Relaxed structures: Li2BaAsP

In Li2BaAsP, every As atom was replaced by Sb or Bi. Each began in the structure of Li2BaAsP, and the atoms and the lattice relaxed within its symmetry.

Li2BaAsP (I4mm), relaxed in MS-PBEl (VASP):
{"group": "I4mm", "cell": {"a": 4.508, "c": 10.479}, "sites": [["As", "2a", 0, 0, 0.1378], ["Ba", "2a", 0, 0, 0.7539], ["Li", "4b", 0, 0.5, 0.0001], ["P", "2a", 0, 0, 0.3699]]}

Li2BaSbP (I4mm), relaxed in MS-PBEl (VASP):
{"group": "I4mm", "cell": {"a": 4.643, "c": 11.034}, "sites": [["Ba", "2a", 0, 0, 0.7605], ["Li", "4b", 0, 0.5, 0.4953], ["P", "2a", 0, 0, 0.3738], ["Sb", "2a", 0, 0, 0.1367]]}

Li2BaBiP (I4mm), relaxed in PBEsol (Quantum ESPRESSO):
{"group": "I4mm", "cell": {"a": 4.614, "c": 11.118}, "sites": [["Ba", "2a", 0, 0, 0.7622], ["Bi", "2a", 0, 0, 0.1358], ["Li", "4b", 0, 0.5, 0.4919], ["P", "2a", 0, 0, 0.3799]]}

Li2BaBiP (I4mm), relaxed in MS-PBEl (VASP):
{"group": "I4mm", "cell": {"a": 4.671, "c": 11.266}, "sites": [["Ba", "2a", 0, 0, 0.7613], ["Bi", "2a", 0, 0, 0.1374], ["Li", "4b", 0, 0.5, 0.4917], ["P", "2a", 0, 0, 0.3796]]}

Li2BaSbP (I4mm), held on the lattice of Li2BaAsP, relaxed in MS-PBEl (VASP):
{"group": "I4mm", "cell": {"a": 4.508, "c": 10.473}, "sites": [["Ba", "2a", 0, 0, 0.7619], ["Li", "4b", 0, 0.5, 0.4931], ["P", "2a", 0, 0, 0.3789], ["Sb", "2a", 0, 0, 0.1347]]}
